Relaxed structures: SnPt2STe4Se

In SnPt2STe4Se, a fraction x of the Pt atoms was replaced by Zr. Every composition used one cell of 9 atoms with 2 of these sites, and the atoms and the lattice relaxed.

SnPt2STe4Se (Cm), relaxed in PBEsol (doubtful):
{"group": "Cm", "cell": {"a": 20.534, "b": 3.978, "c": 5.384, "beta": 90.99}, "sites": [["Pt", "2a", 0.1718, 0.5, 0.021], ["Pt", "2a", 0.3294, 0, 0.9875], ["S", "2a", 0.2277, 0, 0.2062], ["Se", "2a", 0.4325, 0, 0.7326], ["Sn", "2a", 0.4973, 0.5, 0.9974], ["Te", "2a", 0.0667, 0.5, 0.3137], ["Te", "2a", 0.1232, 0, 0.7439], ["Te", "2a", 0.2748, 0.5, 0.7243], ["Te", "2a", 0.3765, 0.5, 0.2733]]}

SnZrPtSTe4Se (Cm), relaxed in r2SCAN:
{"group": "Cm", "cell": {"a": 19.847, "b": 3.942, "c": 6.599, "beta": 91.69}, "sites": [["Pt", "2a", 0.1766, 0.5, 0.9979], ["S", "2a", 0.2189, 0, 0.2095], ["Se", "2a", 0.4414, 0, 0.7826], ["Sn", "2a", 0.4967, 0.5, 0.0135], ["Te", "2a", 0.0735, 0.5, 0.258], ["Te", "2a", 0.1208, 0, 0.7781], ["Te", "2a", 0.2742, 0.5, 0.6994], ["Te", "2a", 0.3819, 0.5, 0.2677], ["Zr", "2a", 0.3159, 0, 0.9934]]}

SnZr2STe4Se (Cm), relaxed in r2SCAN (doubtful: it relaxed to a cell whose proportions differ from the given one's by over 8%):
{"group": "Cm", "cell": {"a": 20.884, "b": 3.897, "c": 6.979, "beta": 90.86}, "sites": [["S", "2a", 0.2238, 0, 0.1948], ["Se", "2a", 0.4369, 0, 0.7878], ["Sn", "2a", 0.4994, 0.5, 0.9935], ["Te", "2a", 0.0608, 0.5, 0.2528], ["Te", "2a", 0.1117, 0, 0.748], ["Te", "2a", 0.2777, 0.5, 0.7356], ["Te", "2a", 0.3855, 0.5, 0.267], ["Zr", "2a", 0.1741, 0.5, 0.0115], ["Zr", "2a", 0.3301, 0, 0.009]]}
